Relaxed structures: TaNbC

One point defect at a time was put into TaNbC: C vacancy; B interstitial. The perfect cell has 27 atoms. Its lattice was held, and the atoms relaxed.

A neutral C vacancy in TaNbC (P3m1), 27-atom cell, relaxed in PBE (VASP):
{"group": "R3m", "cell": {"a": 9.389, "c": 14.926}, "sites": [["C", "3a", 0, 0, 0.3326], ["C", "3a", 0, 0, 0.6667], ["C", "18c", 0.0011, 0.3343, 0.6663], ["Nb", "9b", 0.1069, 0.5534, 0.7531], ["Nb", "9b", 0.1095, 0.5547, 0.4164], ["Nb", "9b", 0.1108, 0.5554, 0.0841], ["Ta", "9b", 0.2204, 0.4409, 0.5807], ["Ta", "9b", 0.2216, 0.4431, 0.9173], ["Ta", "9b", 0.2221, 0.4441, 0.2495]]}

A neutral B interstitial in TaNbC (P3m1), 27-atom cell, relaxed in PBE (VASP):
{"group": "R3m", "cell": {"a": 9.389, "c": 14.926}, "sites": [["B", "3a", 0, 0, 0.4995], ["C", "3a", 0, 0, 0.327], ["C", "3a", 0, 0, 0.6725], ["C", "3a", 0, 0, 0.9999], ["C", "18c", 0.0002, 0.3301, 0.9996], ["Nb", "9b", 0.1097, 0.5549, 0.4172], ["Nb", "9b", 0.1103, 0.5552, 0.0806], ["Nb", "9b", 0.1109, 0.5555, 0.7514], ["Ta", "9b", 0.2215, 0.443, 0.9162], ["Ta", "9b", 0.2215, 0.1108, 0.9156], ["Ta", "9b", 0.2216, 0.4431, 0.2534]]}
